Relaxed structures: AuAg2In

In AuAg2In, every Ag atom was replaced by Ni, Cu or Sn. Each began in the structure of AuAg2In, and the atoms and the lattice relaxed within its symmetry.

AuAg2In (I-4m2), relaxed in optB88-vdW (VASP):
{"group": "I-4m2", "cell": {"a": 4.271, "c": 8.269}, "sites": [["Ag", "2a", 0, 0, 0], ["Ag", "2d", 0, 0.5, 0.75], ["Au", "2b", 0, 0, 0.5], ["In", "2c", 0, 0.5, 0.25]]}

AuAg2In (I-4m2), relaxed in BEEF-vdW (VASP):
{"group": "I-4m2", "cell": {"a": 4.341, "c": 8.368}, "sites": [["Ag", "2a", 0, 0, 0], ["Ag", "2d", 0, 0.5, 0.75], ["Au", "2b", 0, 0, 0.5], ["In", "2c", 0, 0.5, 0.25]]}

AuAg2In (I-4m2), relaxed in HSE06 (our DFT code):
{"group": "I-4m2", "cell": {"a": 4.341, "c": 7.877}, "sites": [["Ag", "2a", 0, 0, 0], ["Ag", "2d", 0, 0.5, 0.75], ["Au", "2b", 0, 0, 0.5], ["In", "2c", 0, 0.5, 0.25]]}

AuNi2In (I-4m2), relaxed in optB88-vdW (VASP):
{"group": "I-4m2", "cell": {"a": 3.875, "c": 7.955}, "sites": [["Au", "2b", 0, 0, 0.5], ["In", "2c", 0, 0.5, 0.25], ["Ni", "2a", 0, 0, 0], ["Ni", "2d", 0, 0.5, 0.75]]}

AuNi2In (I-4m2), relaxed in BEEF-vdW (VASP):
{"group": "I-4m2", "cell": {"a": 3.904, "c": 8.031}, "sites": [["Au", "2b", 0, 0, 0.5], ["In", "2c", 0, 0.5, 0.25], ["Ni", "2a", 0, 0, 0], ["Ni", "2d", 0, 0.5, 0.75]]}

AuNi2In (I-4m2), relaxed in HSE06 (our DFT code):
{"group": "I-4m2", "cell": {"a": 3.834, "c": 7.88}, "sites": [["Au", "2b", 0, 0, 0.5], ["In", "2c", 0, 0.5, 0.25], ["Ni", "2a", 0, 0, 0], ["Ni", "2d", 0, 0.5, 0.75]]}

AuCu2In (I-4m2), relaxed in optB88-vdW (VASP):
{"group": "I-4m2", "cell": {"a": 3.934, "c": 8.245}, "sites": [["Au", "2b", 0, 0, 0.5], ["Cu", "2a", 0, 0, 0], ["Cu", "2d", 0, 0.5, 0.75], ["In", "2c", 0, 0.5, 0.25]]}

AuCu2In (I-4m2), relaxed in HSE06 (our DFT code):
{"group": "I-4m2", "cell": {"a": 3.938, "c": 8.101}, "sites": [["Au", "2b", 0, 0, 0.5], ["Cu", "2a", 0, 0, 0], ["Cu", "2d", 0, 0.5, 0.75], ["In", "2c", 0, 0.5, 0.25]]}

AuSn2In (I-4m2), unstable to distortion according to a learned potential, relaxed in PBEsol (our DFT code):
{"group": "I-4m2", "cell": {"a": 4.671, "c": 8.535}, "sites": [["Au", "2b", 0, 0, 0.5], ["In", "2c", 0, 0.5, 0.25], ["Sn", "2a", 0, 0, 0], ["Sn", "2d", 0, 0.5, 0.75]]}

AuSn2In (I-4m2), unstable to distortion according to a learned potential, relaxed in optB88-vdW (VASP):
{"group": "I-4m2", "cell": {"a": 4.796, "c": 8.632}, "sites": [["Au", "2b", 0, 0, 0.5], ["In", "2c", 0, 0.5, 0.25], ["Sn", "2a", 0, 0, 0], ["Sn", "2d", 0, 0.5, 0.75]]}

AuSn2In (I-4m2), unstable to distortion according to a learned potential, relaxed in HSE06 (our DFT code):
{"group": "I-4m2", "cell": {"a": 4.68, "c": 8.778}, "sites": [["Au", "2b", 0, 0, 0.5], ["In", "2c", 0, 0.5, 0.25], ["Sn", "2a", 0, 0, 0], ["Sn", "2d", 0, 0.5, 0.75]]}

AuSn2In (I-4m2), held on the lattice of AuAg2In, relaxed in r2SCAN (our DFT code):
{"group": "I-4m2", "cell": {"a": 4.259, "c": 8.089}, "sites": [["Au", "2b", 0, 0, 0.5], ["In", "2c", 0, 0.5, 0.25], ["Sn", "2a", 0, 0, 0], ["Sn", "2d", 0, 0.5, 0.75]]}

AuSn2In (I-4m2), held on the lattice of AuAg2In, relaxed in PBEsol (our DFT code):
{"group": "I-4m2", "cell": {"a": 4.18, "c": 8.132}, "sites": [["Au", "2b", 0, 0, 0.5], ["In", "2c", 0, 0.5, 0.25], ["Sn", "2a", 0, 0, 0], ["Sn", "2d", 0, 0.5, 0.75]]}

AuSn2In (I-4m2), held on the lattice of AuAg2In, relaxed in optB88-vdW (VASP):
{"group": "I-4m2", "cell": {"a": 4.271, "c": 8.269}, "sites": [["Au", "2b", 0, 0, 0.5], ["In", "2c", 0, 0.5, 0.25], ["Sn", "2a", 0, 0, 0], ["Sn", "2d", 0, 0.5, 0.75]]}

AuSn2In (I-4m2), held on the lattice of AuAg2In, relaxed in HSE06 (our DFT code):
{"group": "I-4m2", "cell": {"a": 4.341, "c": 7.878}, "sites": [["Au", "2b", 0, 0, 0.5], ["In", "2c", 0, 0.5, 0.25], ["Sn", "2a", 0, 0, 0], ["Sn", "2d", 0, 0.5, 0.75]]}
